NiAgCu12Ge2 (Imm2)

NiAgCu12Ge2 was built from PdCu6Ge (P-6m2) by replacing Pd by Ag, then replacing 50% of the Ag by Ni in an ordered pattern.

Structure relaxed by r2SCAN in the program VASP. Relaxed separately: the machine-learned potential SevenNet-l3i5.

Computing times, on virtual CPUs of a shared Intel Xeon server
Method | k-points | One run
r2SCAN (VASP) | 7×7×7 | not given
r2SCAN (GPAW) | 7×7×7 | 13 min on 8 CPUs
SevenNet-l3i5 | n/a | 1 s on 1 CPU
One run is the wall time to compute the 16-atom cell from scratch, at fixed geometry with those k-points, plus any analysis of its bands, orbitals and charges, which differs between methods.

The properties listed below are for a state with no moment on Ni. The density of states is a broadened average over interpolated bands, and can be 20% or more from the value at the Fermi level itself.

Formation energy (eV/atom): r2SCAN gives 0.035, SevenNet-l3i5 gives 0.028
Volume per atom (Å³): r2SCAN gives 12.19, SevenNet-l3i5 gives 12.55
Bulk modulus (GPa): SevenNet-l3i5 gives 145
Density of states within 0.4 eV of E_F (states/eV per atom): r2SCAN gives 0.32

It has no band gap in r2SCAN, and the states at the Fermi level are mainly Cu d and Ni d.

At 0 K, SevenNet-l3i5 finds no imaginary vibration in a supercell of 32 atoms. In r2SCAN it is unstable against its elements.

{"space_group": "Imm2 (No. 44)", "abc_angstrom": [5.174, 8.441, 8.932], "angles": [90, 90, 90], "sites": [["Cu", "4c", 0.2513, 0, 0.257], ["Cu", "4c", 0.256, 0, 0.7442], ["Cu", "2a", 0, 0, 0.4995], ["Cu", "2b", 0, 0.5, 0.4947], ["Cu", "8e", 0.2477, 0.2435, 0.4165], ["Cu", "4d", 0, 0.256, 0.1687], ["Ge", "4d", 0, 0.2517, 0.6668], ["Ni", "2b", 0.5, 0, 0.4997], ["Ag", "2a", 0, 0, 0.0001]]}